Computed properties of LaAlPAs (R3m)

This crystal was modelled from InAlPAs (R3m; itself made from AlAs by substitution) by replacing In by Tl, then replacing Tl by La.

We optimised the atoms and lattice with plane-wave r2SCAN in our DFT code, keeping the symmetry. For comparison we relaxed it with the hybrid HSE06 (our DFT code) and PBEsol (our DFT code).

Computing times, on virtual CPUs of a shared AMD EPYC server
Method | k-points | One run
r2SCAN (our DFT code) | 7×7×7 | 81 s on 1 CPU
r2SCAN (VASP) | 7×7×7 | not given
PBEsol (our DFT code) | 7×7×7 | 52 s on 1 CPU
r2SCAN+D3(BJ)-ATM (our DFT code) | 7×7×7 | 48 s on 1 CPU
MS1 (VASP) | 7×7×7 | not given
sX-LDA (VASP) | 4×4×4 | not given
HSE06 (our DFT code) | 4×4×4 | 56 s on 2 CPUs
One run is the wall time to compute the 8-atom cell from scratch, at fixed geometry with those k-points, plus any analysis of its bands, orbitals and charges, which differs between methods. Semilocal runs correct the energies, forces and stresses of HSE06 (our DFT code) for a coarse k-mesh, and a single run's time leaves them out.

A machine-learned potential finds that this structure, once disturbed, distorts and gains at least 200 meV per atom. The formation energy's elemental references include orthorhombic P. The HSE06 k-mesh is coarse, which can put its gap about 0.05 eV off.

Band gap (eV): r2SCAN gives 1.57, HSE06 gives 1.90, PBEsol gives 1.17
Formation energy (eV/atom): r2SCAN gives −0.851, HSE06 gives −0.835, PBEsol gives −0.623
Volume per atom (Å³): r2SCAN gives 29.04, HSE06 gives 29.05, PBEsol gives 28.36
Harmonic-mean electron mass (m_e): HSE06 gives 0.890, PBEsol gives 0.175
Harmonic-mean hole mass (m_e): HSE06 gives 0.34

In r2SCAN the gap is nearly direct; the valence edge is mainly P p and As p; the conduction edge is mainly La d.

At 0 K, r2SCAN finds it unstable, with imaginary vibration at the zone centre (down to 36i cm⁻¹).

data_LaAlPAs
_symmetry_space_group_name_H-M 'R3m'
_symmetry_Int_Tables_number 160
_cell_length_a 4.249
_cell_length_b 4.249
_cell_length_c 44.568
_cell_angle_alpha 90
_cell_angle_beta 90
_cell_angle_gamma 120
loop_
_atom_site_label
_atom_site_fract_x
_atom_site_fract_y
_atom_site_fract_z
Al1 0 0 0.5041
Al2 0 0 0.2425
P1 0 0 0.6901
P2 0 0 0.4509
As1 0 0 0.1871
As2 0 0 0.9264
La1 0 0 0.9942
La2 0 0 0.7548